Relaxed structures: Ti3Nb2C4

In Ti3Nb2C4, one C atom in 12 (next to 1 Nb and 5 Ti) was replaced by B, N or Si. All runs used one cell of 27 atoms, in which the atoms and the lattice relaxed.

Ti3Nb2C4 (C2/m), relaxed in r2SCAN+rVV10:
{"group": "C2/m", "cell": {"a": 10.201, "b": 3.104, "c": 7.534, "beta": 119.11}, "sites": [["C", "4i", 0.102, 0.5, 0.8998], ["C", "4i", 0.1998, 0, 0.2976], ["Nb", "4i", 0.1033, 0.5, 0.3892], ["Ti", "2a", 0, 0, 0], ["Ti", "4i", 0.2067, 0, 0.8129]]}

B substituting for C (next to 1 Nb and 5 Ti) in Ti3Nb2C4 (C2/m), 1 in 12, relaxed in r2SCAN:
27
Lattice="5.1291 -4.6828 0.0059 5.1291 4.6828 0.0059 -3.6813 0 6.604" pbc="T T T"
Ti 0.002 0 0.001
C 3.715 -3.13 0.669
B 3.709 0 0.688
C 3.715 3.13 0.669
Ti 2.309 -1.594 1.242
Ti 7.451 0 1.235
Ti 2.309 1.594 1.242
C 6.087 -1.562 1.976
C 0.945 0 1.971
C 6.087 1.562 1.976
Nb 4.767 -3.118 2.566
Nb 4.784 0 2.61
Nb 4.767 3.118 2.566
Nb 1.81 -3.117 4.045
Nb 1.808 0 4.048
Nb 1.81 3.117 4.045
C 0.492 -1.561 4.638
C 0.492 1.561 4.638
C 5.633 0 4.657
Ti -0.9 0 5.325
Ti 4.257 -1.561 5.382
Ti 4.257 1.561 5.382
C 2.859 -3.115 5.946
C 2.865 0 5.945
C 2.859 3.115 5.946
Ti 1.464 -1.579 6.602
Ti 1.464 1.579 6.602

B substituting for C (next to 1 Nb and 5 Ti) in Ti3Nb2C4 (C2/m), 1 in 12, relaxed in PBEsol:
27
Lattice="5.0854 -4.6464 0.0129 5.0854 4.6464 0.0129 -3.6409 0 6.5499" pbc="T T T"
Ti 0.003 0 0.001
C 3.686 -3.105 0.668
B 3.679 0 0.683
C 3.686 3.105 0.668
Ti 2.291 -1.583 1.241
Ti 7.39 0 1.24
Ti 2.291 1.583 1.241
C 6.041 -1.548 1.969
C 0.949 0 1.955
C 6.041 1.548 1.969
Nb 4.724 -3.094 2.559
Nb 4.741 0 2.606
Nb 4.724 3.094 2.559
Nb 1.806 -3.093 4.011
Nb 1.803 0 4.013
Nb 1.806 3.093 4.011
C 0.489 -1.549 4.606
C 5.586 0 4.631
C 0.489 1.549 4.606
Ti 4.227 -1.549 5.345
Ti -0.888 0 5.278
Ti 4.227 1.549 5.345
C 2.843 -3.092 5.907
C 2.845 0 5.907
C 2.843 3.092 5.907
Ti 1.463 -1.57 6.553
Ti 1.463 1.57 6.553

B substituting for C (next to 1 Nb and 5 Ti) in Ti3Nb2C4 (C2/m), 1 in 12, relaxed in r2SCAN+rVV10:
27
Lattice="5.1167 -4.6742 0.0086 5.1167 4.6742 0.0086 -3.6689 0 6.5893" pbc="T T T"
Ti 0.002 0 0.001
C 3.706 -3.124 0.669
B 3.7 0 0.687
C 3.706 3.124 0.669
Ti 2.304 -1.59 1.244
Ti 7.434 0 1.239
Ti 2.304 1.59 1.244
C 6.073 -1.559 1.975
C 0.944 0 1.967
C 6.073 1.559 1.975
Nb 4.752 -3.112 2.567
Nb 4.769 0 2.611
Nb 4.752 3.112 2.567
Nb 1.813 -3.111 4.034
Nb 1.811 0 4.037
Nb 1.813 3.111 4.034
C 0.494 -1.558 4.63
C 0.494 1.558 4.63
C 5.622 0 4.651
Ti -0.895 0 5.312
Ti 4.25 -1.558 5.371
Ti 4.25 1.558 5.371
C 2.856 -3.11 5.937
C 2.861 0 5.936
C 2.856 3.11 5.937
Ti 1.464 -1.576 6.59
Ti 1.464 1.576 6.59

N substituting for C (next to 1 Nb and 5 Ti) in Ti3Nb2C4 (C2/m), 1 in 12, relaxed in r2SCAN:
27
Lattice="5.1029 -4.6487 -0.005 5.1029 4.6487 -0.005 -3.6767 0 6.5882" pbc="T T T"
Ti 5.107 -1.554 -0.006
Ti 5.107 1.554 -0.006
N 3.692 0 0.64
C 3.695 -3.09 0.653
C 3.695 3.09 0.653
Ti 2.293 -1.544 1.232
Ti 7.398 0 1.228
Ti 2.293 1.544 1.232
C 6.046 -1.548 1.95
C 6.046 1.548 1.95
C 0.953 0 1.956
Nb 4.719 -3.103 2.563
Nb 4.723 0 2.557
Nb 4.719 3.103 2.563
Nb 1.806 -3.099 4.016
Nb 1.811 0 4.014
Nb 1.806 3.099 4.016
C 0.483 -1.548 4.63
C 5.577 0 4.611
C 0.483 1.548 4.63
Ti 4.231 -1.551 5.347
Ti 4.231 1.551 5.347
Ti -0.862 0 5.373
C 2.837 -3.103 5.925
C 2.828 0 5.927
C 2.837 3.103 5.925
Ti 6.525 0 6.575

N substituting for C (next to 1 Nb and 5 Ti) in Ti3Nb2C4 (C2/m), 1 in 12, relaxed in PBEsol:
27
Lattice="5.0617 -4.6141 0.0008 5.0617 4.6141 0.0008 -3.6396 0 6.5364" pbc="T T T"
Ti 5.063 -1.54 0.001
Ti 5.063 1.54 0.001
N 3.664 0 0.641
C 3.666 -3.068 0.652
C 3.666 3.068 0.652
Ti 2.282 -1.531 1.227
Ti 7.345 0 1.229
Ti 2.282 1.531 1.227
C 6.006 -1.538 1.943
C 0.95 0 1.943
C 6.006 1.538 1.943
Nb 4.686 0 2.544
Nb 4.683 -3.079 2.554
Nb 4.683 3.079 2.554
Nb 1.798 -3.077 3.986
Nb 1.803 0 3.984
Nb 1.798 3.077 3.986
C 0.479 -1.537 4.597
C 5.532 0 4.585
C 0.479 1.537 4.597
Ti 4.199 -1.539 5.31
Ti -0.852 0 5.333
Ti 4.199 1.539 5.31
C 2.82 -3.08 5.886
C 2.813 0 5.888
C 2.82 3.08 5.886
Ti 6.479 0 6.535

N substituting for C (next to 1 Nb and 5 Ti) in Ti3Nb2C4 (C2/m), 1 in 12, relaxed in r2SCAN+rVV10:
27
Lattice="5.0927 -4.6383 -0.0028 5.0927 4.6383 -0.0028 -3.6665 0 6.5745" pbc="T T T"
Ti 5.097 -1.55 -0.003
Ti 5.097 1.55 -0.003
N 3.685 0 0.64
C 3.688 -3.083 0.653
C 3.688 3.083 0.653
Ti 2.29 -1.54 1.233
Ti 7.385 0 1.231
Ti 2.29 1.54 1.233
C 6.035 -1.545 1.948
C 6.035 1.545 1.948
C 0.952 0 1.952
Nb 4.707 -3.096 2.564
Nb 4.711 0 2.557
Nb 4.707 3.096 2.564
Nb 1.809 -3.093 4.006
Nb 1.814 0 4.004
Nb 1.809 3.093 4.006
C 0.484 -1.545 4.623
C 5.568 0 4.606
C 0.484 1.545 4.623
Ti 4.225 -1.548 5.337
Ti 4.225 1.548 5.337
Ti -0.858 0 5.361
C 2.834 -3.096 5.916
C 2.825 0 5.918
C 2.834 3.096 5.916
Ti 6.514 0 6.566

Si substituting for C (next to 1 Nb and 5 Ti) in Ti3Nb2C4 (C2/m), 1 in 12, relaxed in r2SCAN:
27
Lattice="5.2034 -4.7294 0.0181 5.2034 4.7294 0.0181 -3.719 0 6.6308" pbc="T T T"
Ti -0.003 0 0.007
C 3.773 -3.177 0.684
Si 3.725 0 0.726
C 3.773 3.177 0.684
Ti 7.559 0 1.248
Ti 2.264 -1.731 1.278
Ti 2.264 1.731 1.278
C 6.175 -1.559 2.014
C 0.938 0 1.992
C 6.175 1.559 2.014
Nb 4.84 -3.148 2.591
Nb 4.84 3.148 2.591
Nb 4.94 0 2.76
Nb 1.85 -3.139 4.071
Nb 1.835 0 4.061
Nb 1.85 3.139 4.071
C 0.52 -1.577 4.651
C 5.755 0 4.739
C 0.52 1.577 4.651
Ti -0.95 0 5.225
Ti 4.351 -1.566 5.423
Ti 4.351 1.566 5.423
C 2.916 -3.136 5.974
C 2.93 0 5.969
C 2.916 3.136 5.974
Ti 1.558 -1.653 6.603
Ti 1.558 1.653 6.603

Si substituting for C (next to 1 Nb and 5 Ti) in Ti3Nb2C4 (C2/m), 1 in 12, relaxed in PBEsol:
27
Lattice="5.1584 -4.6914 0.0249 5.1584 4.6914 0.0249 -3.678 0 6.5753" pbc="T T T"
Ti 0.002 0 0.008
C 3.744 -3.149 0.683
Si 3.696 0 0.713
C 3.744 3.149 0.683
Ti 2.247 -1.718 1.278
Ti 7.494 0 1.255
Ti 2.247 1.718 1.278
C 6.122 -1.541 2.006
C 0.949 0 1.973
C 6.122 1.541 2.006
Nb 4.798 -3.124 2.582
Nb 4.798 3.124 2.582
Nb 4.885 0 2.756
Nb 1.842 -3.115 4.036
Nb 1.83 0 4.028
Nb 1.842 3.115 4.036
C 0.515 -1.564 4.618
C 0.515 1.564 4.618
C 5.707 0 4.714
Ti -0.938 0 5.172
Ti 4.319 -1.555 5.386
Ti 4.319 1.555 5.386
C 2.902 -3.116 5.933
C 2.908 0 5.93
C 2.902 3.116 5.933
Ti 1.557 -1.646 6.554
Ti 1.557 1.646 6.554

Si substituting for C (next to 1 Nb and 5 Ti) in Ti3Nb2C4 (C2/m), 1 in 12, relaxed in r2SCAN+rVV10:
27
Lattice="5.1898 -4.7197 0.0203 5.1898 4.7197 0.0203 -3.7065 0 6.6173" pbc="T T T"
Ti -0.001 0 0.007
C 3.763 -3.17 0.683
Si 3.715 0 0.724
C 3.763 3.17 0.683
Ti 2.259 -1.727 1.279
Ti 7.539 0 1.252
Ti 2.259 1.727 1.279
C 6.158 -1.555 2.012
C 0.939 0 1.987
C 6.158 1.555 2.012
Nb 4.823 -3.142 2.592
Nb 4.823 3.142 2.592
Nb 4.92 0 2.761
Nb 1.852 -3.133 4.06
Nb 1.839 0 4.051
Nb 1.852 3.133 4.06
C 0.521 -1.574 4.643
C 0.521 1.574 4.643
C 5.743 0 4.733
Ti -0.943 0 5.213
Ti 4.342 -1.563 5.412
Ti 4.342 1.563 5.412
C 2.912 -3.131 5.965
C 2.924 0 5.962
C 2.912 3.131 5.965
Ti 1.556 -1.65 6.592
Ti 1.556 1.65 6.592
